Relaxed structures: Y8GeP3Se4

In Y8GeP3Se4, one P atom in 6 was replaced by S or Cl. All runs used one cell of 32 atoms, in which the atoms and the lattice relaxed.

Y8GeP3Se4 (R-3m), relaxed in r2SCAN:
{"group": "R-3m", "cell": {"a": 8.107, "c": 20.101}, "sites": [["Ge", "3a", 0, 0, 0], ["P", "9e", 0, 0.5, 0], ["Se", "3b", 0, 0, 0.5], ["Se", "9d", 0, 0.5, 0.5], ["Y", "6c", 0, 0, 0.257], ["Y", "18h", 0.0013, 0.5007, 0.256]]}

Y8GeP3Se4 (R-3m), relaxed in PBEsol:
{"group": "R-3m", "cell": {"a": 8.007, "c": 19.818}, "sites": [["Ge", "3a", 0, 0, 0], ["P", "9e", 0, 0.5, 0], ["Se", "3b", 0, 0, 0.5], ["Se", "9d", 0, 0.5, 0.5], ["Y", "6c", 0, 0, 0.2565], ["Y", "18h", 0.0022, 0.5011, 0.2553]]}

S substituting for P in Y8GeP3Se4 (R-3m), 1 in 6, relaxed in r2SCAN:
{"group": "C2/m", "cell": {"a": 14.024, "b": 8.091, "c": 14.178, "beta": 109.23}, "sites": [["Ge", "2a", 0, 0, 0], ["Ge", "2d", 0, 0.5, 0.5], ["P", "2b", 0, 0.5, 0], ["P", "4e", 0.25, 0.25, 0], ["P", "4f", 0.25, 0.25, 0.5], ["S", "2c", 0, 0, 0.5], ["Se", "4i", 0.2491, 0, 0.7492], ["Se", "4i", 0.2499, 0.5, 0.7498], ["Se", "8j", 0.0001, 0.2489, 0.7489], ["Y", "4i", 0.1284, 0.5, 0.8856], ["Y", "4i", 0.1289, 0, 0.8842], ["Y", "4i", 0.1289, 0.5, 0.384], ["Y", "4i", 0.131, 0, 0.3855], ["Y", "8j", 0.1223, 0.2514, 0.1159], ["Y", "8j", 0.1238, 0.2519, 0.6161]]}

S substituting for P in Y8GeP3Se4 (R-3m), 1 in 6, relaxed in PBEsol:
{"group": "C2/m", "cell": {"a": 13.85, "b": 7.989, "c": 13.983, "beta": 109.25}, "sites": [["Ge", "2a", 0, 0, 0], ["Ge", "2d", 0, 0.5, 0.5], ["P", "2b", 0, 0.5, 0], ["P", "4e", 0.25, 0.25, 0], ["P", "4f", 0.25, 0.25, 0.5], ["S", "2c", 0, 0, 0.5], ["Se", "4i", 0.2493, 0, 0.7494], ["Se", "4i", 0.2499, 0.5, 0.7497], ["Se", "8j", 0.0001, 0.2491, 0.7491], ["Y", "4i", 0.1282, 0.5, 0.8848], ["Y", "4i", 0.129, 0, 0.8832], ["Y", "4i", 0.129, 0.5, 0.3829], ["Y", "4i", 0.1301, 0, 0.3849], ["Y", "8j", 0.1229, 0.252, 0.117], ["Y", "8j", 0.1239, 0.2503, 0.617]]}

Cl substituting for P in Y8GeP3Se4 (R-3m), 1 in 6, relaxed in r2SCAN:
{"group": "C2/m", "cell": {"a": 14.072, "b": 8.103, "c": 14.158, "beta": 109.26}, "sites": [["Cl", "2c", 0, 0, 0.5], ["Ge", "2a", 0, 0, 0], ["Ge", "2d", 0, 0.5, 0.5], ["P", "2b", 0, 0.5, 0], ["P", "4e", 0.25, 0.25, 0], ["P", "4f", 0.25, 0.25, 0.5], ["Se", "4i", 0.2483, 0, 0.7486], ["Se", "4i", 0.2488, 0, 0.2462], ["Se", "8j", 0.0002, 0.2476, 0.7476], ["Y", "4i", 0.128, 0.5, 0.8857], ["Y", "4i", 0.1288, 0, 0.8843], ["Y", "4i", 0.1296, 0.5, 0.385], ["Y", "4i", 0.1379, 0, 0.3828], ["Y", "8j", 0.1218, 0.2523, 0.1157], ["Y", "8j", 0.1292, 0.2618, 0.619]]}

Cl substituting for P in Y8GeP3Se4 (R-3m), 1 in 6, relaxed in PBEsol:
{"group": "C2/m", "cell": {"a": 13.894, "b": 7.997, "c": 13.961, "beta": 109.27}, "sites": [["Cl", "2c", 0, 0, 0.5], ["Ge", "2a", 0, 0, 0], ["Ge", "2d", 0, 0.5, 0.5], ["P", "2b", 0, 0.5, 0], ["P", "4e", 0.25, 0.25, 0], ["P", "4f", 0.25, 0.25, 0.5], ["Se", "4i", 0.2486, 0, 0.7489], ["Se", "4i", 0.2489, 0, 0.2468], ["Se", "8j", 0.0002, 0.2478, 0.7479], ["Y", "4i", 0.1277, 0.5, 0.8849], ["Y", "4i", 0.1291, 0, 0.8833], ["Y", "4i", 0.1296, 0.5, 0.3835], ["Y", "4i", 0.1362, 0, 0.3822], ["Y", "8j", 0.1224, 0.253, 0.1168], ["Y", "8j", 0.1288, 0.259, 0.6198]]}
